Relaxed structures: V4GaC2

In V4GaC2, one Ga atom in 6 was replaced by Cd or In. All runs used one cell of 42 atoms, in which the atoms and the lattice relaxed.

V4GaC2 (Cmcm), relaxed in r2SCAN:
{"group": "Cmcm", "cell": {"a": 3.044, "b": 9.899, "c": 10.396}, "sites": [["C", "8f", 0, 0.3657, 0.0594], ["Ga", "4c", 0, 0.1079, 0.25], ["V", "4a", 0, 0, 0], ["V", "4c", 0, 0.4099, 0.25], ["V", "8f", 0, 0.2563, 0.605]]}

V4GaC2 (Cmcm), relaxed in PBEsol:
{"group": "Cmcm", "cell": {"a": 3.019, "b": 9.846, "c": 10.353}, "sites": [["C", "8f", 0, 0.366, 0.0594], ["Ga", "4c", 0, 0.108, 0.25], ["V", "4a", 0, 0, 0], ["V", "4c", 0, 0.4095, 0.25], ["V", "8f", 0, 0.2568, 0.6047]]}

V4GaC2 (Cmcm), relaxed in r2SCAN+SOC:
{"group": "Cmcm", "cell": {"a": 3.044, "b": 9.899, "c": 10.393}, "sites": [["C", "8f", 0, 0.3657, 0.0594], ["Ga", "4c", 0, 0.1079, 0.25], ["V", "4a", 0, 0, 0], ["V", "4c", 0, 0.4101, 0.25], ["V", "8f", 0, 0.2563, 0.605]]}

Cd substituting for Ga in V4GaC2 (Cmcm), 1 in 6, relaxed in r2SCAN:
{"group": "Amm2", "cell": {"a": 10.428, "b": 9.137, "c": 9.985}, "sites": [["C", "4c", 0.1908, 0, 0.7014], ["C", "4c", 0.3101, 0, 0.9673], ["C", "8f", 0.1936, 0.1644, 0.1997], ["C", "8f", 0.3099, 0.1663, 0.4678], ["Cd", "2a", 0, 0, 0.4365], ["Ga", "2b", 0.5, 0, 0.2256], ["Ga", "4d", 0, 0.1722, 0.943], ["Ga", "4e", 0.5, 0.1673, 0.7252], ["V", "2a", 0, 0, 0.7496], ["V", "2b", 0.5, 0, 0.9216], ["V", "4c", 0.1455, 0, 0.0764], ["V", "4c", 0.2576, 0, 0.3294], ["V", "4c", 0.3555, 0, 0.589], ["V", "4d", 0, 0.1718, 0.2321], ["V", "4e", 0.5, 0.1669, 0.4236], ["V", "8f", 0.1493, 0.1685, 0.5826], ["V", "8f", 0.2509, 0.168, 0.8347], ["V", "8f", 0.3561, 0.1663, 0.0882]]}

Cd substituting for Ga in V4GaC2 (Cmcm), 1 in 6, relaxed in PBEsol:
{"group": "Amm2", "cell": {"a": 10.388, "b": 9.057, "c": 9.931}, "sites": [["C", "4c", 0.1909, 0, 0.7019], ["C", "4c", 0.3099, 0, 0.967], ["C", "8f", 0.1935, 0.1646, 0.2001], ["C", "8f", 0.31, 0.1662, 0.4675], ["Cd", "2a", 0, 0, 0.4358], ["Ga", "2b", 0.5, 0, 0.2254], ["Ga", "4d", 0, 0.1723, 0.943], ["Ga", "4e", 0.5, 0.1673, 0.7253], ["V", "2a", 0, 0, 0.7488], ["V", "2b", 0.5, 0, 0.9223], ["V", "4c", 0.1459, 0, 0.0759], ["V", "4c", 0.2578, 0, 0.3298], ["V", "4c", 0.3553, 0, 0.59], ["V", "4d", 0, 0.1728, 0.2317], ["V", "4e", 0.5, 0.1667, 0.4239], ["V", "8f", 0.1496, 0.1681, 0.5817], ["V", "8f", 0.2511, 0.168, 0.8346], ["V", "8f", 0.3557, 0.1663, 0.0888]]}

Cd substituting for Ga in V4GaC2 (Cmcm), 1 in 6, relaxed in r2SCAN+SOC:
{"group": "Amm2", "cell": {"a": 10.425, "b": 9.14, "c": 9.982}, "sites": [["C", "4c", 0.1908, 0, 0.7015], ["C", "4c", 0.3101, 0, 0.9672], ["C", "8f", 0.1937, 0.1644, 0.1997], ["C", "8f", 0.3099, 0.1663, 0.4678], ["Cd", "2a", 0, 0, 0.4366], ["Ga", "2b", 0.5, 0, 0.2255], ["Ga", "4d", 0, 0.1723, 0.943], ["Ga", "4e", 0.5, 0.1673, 0.7251], ["V", "2a", 0, 0, 0.7498], ["V", "2b", 0.5, 0, 0.9214], ["V", "4c", 0.1455, 0, 0.0764], ["V", "4c", 0.2576, 0, 0.3294], ["V", "4c", 0.3555, 0, 0.589], ["V", "4d", 0, 0.1718, 0.2322], ["V", "4e", 0.5, 0.1669, 0.4234], ["V", "8f", 0.1492, 0.1684, 0.5827], ["V", "8f", 0.2509, 0.168, 0.8347], ["V", "8f", 0.3561, 0.1663, 0.0881]]}

In substituting for Ga in V4GaC2 (Cmcm), 1 in 6, relaxed in r2SCAN:
{"group": "Amm2", "cell": {"a": 10.441, "b": 9.144, "c": 9.984}, "sites": [["C", "4c", 0.1914, 0, 0.7017], ["C", "4c", 0.3104, 0, 0.9674], ["C", "8f", 0.1938, 0.1646, 0.1995], ["C", "8f", 0.3105, 0.1665, 0.4682], ["Ga", "2b", 0.5, 0, 0.226], ["Ga", "4d", 0, 0.1706, 0.9427], ["Ga", "4e", 0.5, 0.1673, 0.7255], ["In", "2a", 0, 0, 0.4361], ["V", "2a", 0, 0, 0.7483], ["V", "2b", 0.5, 0, 0.9217], ["V", "4c", 0.1461, 0, 0.0761], ["V", "4c", 0.2565, 0, 0.3305], ["V", "4c", 0.356, 0, 0.5895], ["V", "4d", 0, 0.1725, 0.2309], ["V", "4e", 0.5, 0.1667, 0.4236], ["V", "8f", 0.1498, 0.1683, 0.5822], ["V", "8f", 0.2517, 0.1677, 0.8346], ["V", "8f", 0.3564, 0.1661, 0.0885]]}

In substituting for Ga in V4GaC2 (Cmcm), 1 in 6, relaxed in PBEsol:
{"group": "Amm2", "cell": {"a": 10.398, "b": 9.066, "c": 9.93}, "sites": [["C", "4c", 0.1915, 0, 0.7021], ["C", "4c", 0.3103, 0, 0.9671], ["C", "8f", 0.1937, 0.1647, 0.1999], ["C", "8f", 0.3105, 0.1664, 0.4679], ["Ga", "2b", 0.5, 0, 0.2258], ["Ga", "4d", 0, 0.1707, 0.9427], ["Ga", "4e", 0.5, 0.1675, 0.7256], ["In", "2a", 0, 0, 0.4354], ["V", "2a", 0, 0, 0.7477], ["V", "2b", 0.5, 0, 0.922], ["V", "4c", 0.1464, 0, 0.0756], ["V", "4c", 0.2567, 0, 0.3308], ["V", "4c", 0.3558, 0, 0.5904], ["V", "4d", 0, 0.1733, 0.2305], ["V", "4e", 0.5, 0.1666, 0.424], ["V", "8f", 0.1501, 0.1681, 0.5815], ["V", "8f", 0.2517, 0.1678, 0.8345], ["V", "8f", 0.3561, 0.1661, 0.089]]}

In substituting for Ga in V4GaC2 (Cmcm), 1 in 6, relaxed in r2SCAN+SOC:
{"group": "Amm2", "cell": {"a": 10.437, "b": 9.146, "c": 9.982}, "sites": [["C", "4c", 0.1914, 0, 0.7017], ["C", "4c", 0.3104, 0, 0.9674], ["C", "8f", 0.1938, 0.1645, 0.1995], ["C", "8f", 0.3105, 0.1665, 0.4682], ["Ga", "2b", 0.5, 0, 0.2259], ["Ga", "4d", 0, 0.1707, 0.9428], ["Ga", "4e", 0.5, 0.1674, 0.7255], ["In", "2a", 0, 0, 0.4362], ["V", "2a", 0, 0, 0.7486], ["V", "2b", 0.5, 0, 0.9214], ["V", "4c", 0.1461, 0, 0.0761], ["V", "4c", 0.2565, 0, 0.3304], ["V", "4c", 0.3561, 0, 0.5895], ["V", "4d", 0, 0.1724, 0.231], ["V", "4e", 0.5, 0.1667, 0.4235], ["V", "8f", 0.1498, 0.1683, 0.5823], ["V", "8f", 0.2516, 0.1677, 0.8345], ["V", "8f", 0.3565, 0.1661, 0.0884]]}
